Relaxed structures: HfSiO4

Hydrostatic pressure was applied to HfSiO4. The atoms and the lattice relaxed at each pressure.

HfSiO4 (I41/amd), at 3 GPa, relaxed in PBEsol (Quantum ESPRESSO):
{"group": "I4_1/amd", "origin": 2, "cell": {"a": 6.549, "c": 5.948}, "sites": [["Hf", "4b", 0, 0.25, 0.375], ["O", "16h", 0, 0.0647, 0.6932], ["Si", "4a", 0, 0.25, 0.875]]}

HfSiO4 (I41/amd), at 3 GPa, relaxed in PBE (GPAW):
{"group": "I4_1/amd", "origin": 2, "cell": {"a": 6.624, "c": 6.007}, "sites": [["Hf", "4b", 0, 0.25, 0.375], ["O", "16h", 0, 0.0652, 0.6928], ["Si", "4a", 0, 0.25, 0.875]]}

HfSiO4 (I41/amd), at 6 GPa, relaxed in PBEsol (Quantum ESPRESSO):
{"group": "I4_1/amd", "origin": 2, "cell": {"a": 6.52, "c": 5.93}, "sites": [["Hf", "4b", 0, 0.25, 0.375], ["O", "16h", 0, 0.0643, 0.6933], ["Si", "4a", 0, 0.25, 0.875]]}

HfSiO4 (I41/amd), at 6 GPa, relaxed in PBE (GPAW):
{"group": "I4_1/amd", "origin": 2, "cell": {"a": 6.592, "c": 5.989}, "sites": [["Hf", "4b", 0, 0.25, 0.375], ["O", "16h", 0, 0.0647, 0.693], ["Si", "4a", 0, 0.25, 0.875]]}

HfSiO4 (I41/amd), at 12 GPa, relaxed in PBEsol (Quantum ESPRESSO):
{"group": "I4_1/amd", "origin": 2, "cell": {"a": 6.466, "c": 5.896}, "sites": [["Hf", "4b", 0, 0.25, 0.375], ["O", "16h", 0, 0.0636, 0.6935], ["Si", "4a", 0, 0.25, 0.875]]}

HfSiO4 (I41/amd), at 12 GPa, relaxed in PBE (GPAW):
{"group": "I4_1/amd", "origin": 2, "cell": {"a": 6.535, "c": 5.954}, "sites": [["Hf", "4b", 0, 0.25, 0.375], ["O", "16h", 0, 0.064, 0.6932], ["Si", "4a", 0, 0.25, 0.875]]}
